HfMoNbSe6 (P3m1)

HfMoNbSe6 was modelled from HfZrNbS6 (P3m1; itself made from HfS2 by substitution) by replacing S by Se, then replacing Zr by Mo.

Method
rev-vdW-DF2: plane-wave DFT (VASP), gave the structure

Computing times, on virtual CPUs of a shared server
Method | k-points | Work | Runs | Total CPU time
rev-vdW-DF2 (VASP) | 9×9×2 | 4 cells of 9 atoms, relaxed | 43 | 12 h
This crystal was computed as one of a series. A total includes any relaxation, mostly from another method's geometry, and further runs for band edges, spin states, other properties or references, whose cells and meshes can differ.

A machine-learned potential finds that this structure, once disturbed, distorts and gains at least 51 meV per atom. The density of states is a broadened average over interpolated bands, and can be 20% or more from the value at the Fermi level itself.

Structure
The crystal is trigonal (P3m1). Its primitive cell in POSCAR format:
HfMoNbSe6
1.0
1.7572 -3.0436 0
-3.5144 0 0
0 0 -18.485
Se Mo Nb Hf
6 1 1 1
Direct
0.6667 0.3333 0.7542
0.3333 0.6667 0.9077
0.6667 0.3333 0.4261
0.3333 0.6667 0.5812
0.6667 0.3333 0.0868
0.3333 0.6667 0.2441
0 0 0.6676
0 0 0.9973
0 0 0.335

Properties
Property | rev-vdW-DF2
Formation energy (eV/atom) | −0.832
Volume per atom (Å³) | 21.97
Density of states at E_F (states/eV per atom) | 0.45

It has no band gap in rev-vdW-DF2, and the states at the Fermi level are mainly Nb d, Se p and Mo d.